Relaxed structures: Te

Biaxial strain was applied to pure Te in the (0001) plane. Positive strain is tensile. The atoms and the rest of the lattice relaxed, so that the only stress is the imposed one.

Te (P3121), -0.75% biaxial strain in the (0001) plane, relaxed in PBE+D3(BJ) (VASP):
{"group": "P3_121", "cell": {"a": 4.283, "c": 6.002}, "sites": [["Te", "3a", 0, 0.2866, "2/3"]]}

Te (P3121), +0.75% biaxial strain in the (0001) plane, relaxed in PBE+D3(BJ) (VASP):
{"group": "P3_121", "cell": {"a": 4.347, "c": 5.933}, "sites": [["Te", "3a", 0, 0.2839, "2/3"]]}

Te (P3121), +1.5% biaxial strain in the (0001) plane, relaxed in PBE+D3(BJ) (VASP):
{"group": "P3_121", "cell": {"a": 4.38, "c": 5.899}, "sites": [["Te", "3a", 0, 0.2826, "2/3"]]}

Te (P3121), +1.5% biaxial strain in the (0001) plane, other dimensions held, relaxed in PBE+D3(BJ) (VASP):
{"group": "P3_121", "cell": {"a": 4.38, "c": 5.967}, "sites": [["Te", "3a", 0, 0.28, "2/3"]]}
